Relaxed structures: AlP3

The outermost plane of Al on both faces of a (10-11) film of AlP3 was replaced by Ga, Ge or In. The film has 16 atoms in its cell. They relaxed, at the in-plane lattice that an earlier step gave it.

A (10-11) film of AlP3, about 10 Å thick, relaxed in PBEsol:
16
Lattice="5.097 0 0 -0.1643 5.0943 0 0 0 20.7629" pbc="T T F"
P 3.748 1.306 6.617
P 1.547 1.185 6.73
P 3.798 3.51 6.73
Al 1.161 3.811 6.84
P 1.316 1.291 8.958
P 3.685 3.737 8.958
Al 3.961 1.1 9.076
P 1.488 3.495 9.222
P 3.774 1.281 11.541
Al 1.3 3.676 11.687
P 1.576 1.039 11.805
P 3.945 3.485 11.805
Al 4.1 0.965 13.923
P 1.464 1.266 14.033
P 3.714 3.591 14.033
P 1.513 3.47 14.145

A (10-11) film of AlP3, about 10 Å thick, relaxed in r2SCAN:
16
Lattice="5.097 0 0 -0.1643 5.0943 0 0 0 20.7629" pbc="T T F"
P 3.727 1.327 6.581
P 1.546 1.193 6.688
P 3.79 3.511 6.688
Al 1.147 3.825 6.81
P 1.308 1.314 8.908
P 3.662 3.745 8.908
Al 3.958 1.103 9.063
P 1.487 3.495 9.198
P 3.774 1.281 11.565
Al 1.304 3.673 11.7
P 1.6 1.032 11.855
P 3.953 3.462 11.855
Al 4.114 0.951 13.953
P 1.471 1.265 14.074
P 3.715 3.583 14.074
P 1.535 3.449 14.181

A (10-11) film of AlP3, about 10 Å thick, with Ga for the outermost Al, relaxed in PBEsol:
16
Lattice="5.097 0 0 -0.1643 5.0943 0 0 0 20.5282" pbc="T T F"
P 3.747 1.307 6.522
P 1.547 1.218 6.612
P 3.765 3.509 6.612
Ga 1.086 3.883 6.695
P 1.318 1.293 8.833
P 3.683 3.736 8.833
Al 3.961 1.1 8.976
P 1.489 3.493 9.096
P 3.772 1.283 11.432
Al 1.3 3.676 11.552
P 1.579 1.04 11.696
P 3.944 3.483 11.696
Ga 4.175 0.893 13.834
P 1.497 1.267 13.916
P 3.714 3.558 13.916
P 1.514 3.469 14.007

A (10-11) film of AlP3, about 10 Å thick, with Ga for the outermost Al, relaxed in r2SCAN:
16
Lattice="5.097 0 0 -0.1643 5.0943 0 0 0 20.5282" pbc="T T F"
P 3.724 1.329 6.484
P 1.545 1.224 6.571
P 3.759 3.511 6.571
Ga 1.069 3.9 6.665
P 1.308 1.317 8.783
P 3.658 3.745 8.783
Al 3.956 1.105 8.962
P 1.488 3.494 9.075
P 3.773 1.282 11.453
Al 1.305 3.671 11.566
P 1.603 1.031 11.745
P 3.954 3.459 11.745
Ga 4.192 0.876 13.863
P 1.502 1.265 13.957
P 1.537 3.447 14.044
P 3.717 3.552 13.957

A (10-11) film of AlP3, about 10 Å thick, with Ge for the outermost Al, relaxed in PBEsol:
16
Lattice="5.097 0 0 -0.1643 5.0943 0 0 0 20.5282" pbc="T T F"
P 3.799 1.257 6.442
P 1.592 1.135 6.693
P 3.849 3.467 6.693
Ge 1.171 3.802 6.719
Al 4.003 1.059 8.908
P 1.365 1.27 8.915
P 3.707 3.689 8.915
P 1.49 3.492 9.116
P 3.771 1.284 11.412
P 1.554 1.087 11.613
P 3.896 3.506 11.613
Al 1.258 3.717 11.62
Ge 4.091 0.974 13.809
P 1.412 1.31 13.835
P 3.669 3.641 13.835
P 1.462 3.52 14.086

A (10-11) film of AlP3, about 10 Å thick, with Ge for the outermost Al, relaxed in r2SCAN:
16
Lattice="5.097 0 0 -0.1643 5.0943 0 0 0 20.5282" pbc="T T F"
P 3.751 1.303 6.424
P 1.554 1.164 6.604
P 3.819 3.503 6.604
Ge 1.116 3.854 6.696
P 1.332 1.306 8.803
P 3.67 3.721 8.803
Al 3.972 1.089 8.913
P 1.485 3.498 9.085
P 3.777 1.278 11.443
Al 1.289 3.687 11.616
P 1.591 1.055 11.725
P 3.93 3.47 11.725
Ge 4.145 0.922 13.832
P 1.442 1.273 13.924
P 3.707 3.612 13.924
P 1.51 3.473 14.104

A (10-11) film of AlP3, about 10 Å thick, with In for the outermost Al, relaxed in PBEsol:
16
Lattice="5.097 0 0 -0.1643 5.0943 0 0 0 20.5282" pbc="T T F"
P 3.735 1.319 6.46
In 1.074 3.896 6.514
P 1.554 1.281 6.607
P 3.703 3.5 6.607
P 1.301 1.326 8.831
P 3.65 3.752 8.831
Al 3.945 1.115 8.944
P 1.454 3.527 9.133
P 3.807 1.249 11.395
Al 1.316 3.661 11.585
P 1.612 1.025 11.697
P 3.961 3.451 11.697
P 1.559 1.276 13.922
P 3.708 3.495 13.922
In 4.188 0.881 14.014
P 1.527 3.457 14.069

A (10-11) film of AlP3, about 10 Å thick, with In for the outermost Al, relaxed in r2SCAN:
16
Lattice="5.097 0 0 -0.1643 5.0943 0 0 0 20.5282" pbc="T T F"
P 3.704 1.349 6.415
In 1.062 3.906 6.467
P 1.541 1.292 6.554
P 3.691 3.512 6.554
P 1.288 1.352 8.772
P 3.623 3.763 8.772
Al 3.936 1.124 8.932
P 1.452 3.53 9.114
P 3.81 1.246 11.414
Al 1.325 3.652 11.596
P 1.638 1.013 11.757
P 3.973 3.424 11.757
P 1.57 1.264 13.974
P 3.72 3.484 13.974
In 4.199 0.87 14.061
P 1.558 3.427 14.114
